Relaxed structures: Zr2Ti3N5

A uniaxial stress strained Zr2Ti3N5 along [1-100]. Positive strain is tensile. Indices refer to the conventional cell of the ordered crystal (R-3m). On the cubic axes of the simpler crystal in which Ti and Zr aren't told apart, [1-100] is of the type <211>. The atoms and the rest of the lattice relaxed, so that the only stress is the imposed one.

Zr2Ti3N5 (R-3m), relaxed in PBE (VASP):
{"group": "R-3m", "cell": {"a": 3.113, "c": 37.975}, "sites": [["N", "3b", 0, 0, 0.5], ["N", "6c", 0, 0, 0.1037], ["N", "6c", 0, 0, 0.3019], ["Ti", "3a", 0, 0, 0], ["Ti", "6c", 0, 0, 0.198], ["Zr", "6c", 0, 0, 0.4009]]}

Zr2Ti3N5 (R-3m), -2% uniaxial strain along [1-100], relaxed in PBE (VASP):
{"group": "C2/m", "cell": {"a": 5.285, "b": 3.125, "c": 12.87, "beta": 98.11}, "sites": [["N", "2d", 0, 0.5, 0.5], ["N", "4i", 0.1026, 0, 0.3116], ["N", "4i", 0.1985, 0.5, 0.0939], ["Ti", "2a", 0, 0, 0], ["Ti", "4i", 0.1987, 0, 0.5944], ["Zr", "4i", 0.0995, 0.5, 0.7973]]}

Zr2Ti3N5 (R-3m), -1% uniaxial strain along [1-100], relaxed in PBE (VASP):
{"group": "C2/m", "cell": {"a": 5.339, "b": 3.119, "c": 12.827, "beta": 98.09}, "sites": [["N", "2d", 0, 0.5, 0.5], ["N", "4i", 0.1031, 0, 0.3113], ["N", "4i", 0.1983, 0.5, 0.0942], ["Ti", "2a", 0, 0, 0], ["Ti", "4i", 0.1983, 0, 0.5943], ["Zr", "4i", 0.0993, 0.5, 0.7974]]}

Zr2Ti3N5 (R-3m), +1% uniaxial strain along [1-100], relaxed in PBE (VASP):
{"group": "C2/m", "cell": {"a": 5.447, "b": 3.108, "c": 12.745, "beta": 98.1}, "sites": [["N", "2d", 0, 0.5, 0.5], ["N", "4i", 0.1043, 0, 0.3107], ["N", "4i", 0.1979, 0.5, 0.0946], ["Ti", "2a", 0, 0, 0], ["Ti", "4i", 0.1978, 0, 0.5939], ["Zr", "4i", 0.0989, 0.5, 0.7975]]}

Zr2Ti3N5 (R-3m), +2% uniaxial strain along [1-100], relaxed in PBE (VASP):
{"group": "C2/m", "cell": {"a": 5.5, "b": 3.102, "c": 12.707, "beta": 98.15}, "sites": [["N", "2d", 0, 0.5, 0.5], ["N", "4i", 0.1049, 0, 0.3105], ["N", "4i", 0.1976, 0.5, 0.0948], ["Ti", "2a", 0, 0, 0], ["Ti", "4i", 0.1977, 0, 0.5937], ["Zr", "4i", 0.0987, 0.5, 0.7975]]}

Zr2Ti3N5 (R-3m), +2% uniaxial strain along [1-100], other dimensions held, relaxed in PBE (VASP):
{"group": "C2/m", "cell": {"a": 5.5, "b": 3.113, "c": 12.79, "beta": 98.24}, "sites": [["N", "2d", 0, 0.5, 0.5], ["N", "4i", 0.1048, 0, 0.3103], ["N", "4i", 0.1977, 0.5, 0.0949], ["Ti", "2a", 0, 0, 0], ["Ti", "4i", 0.1977, 0, 0.5938], ["Zr", "4i", 0.0988, 0.5, 0.7976]]}
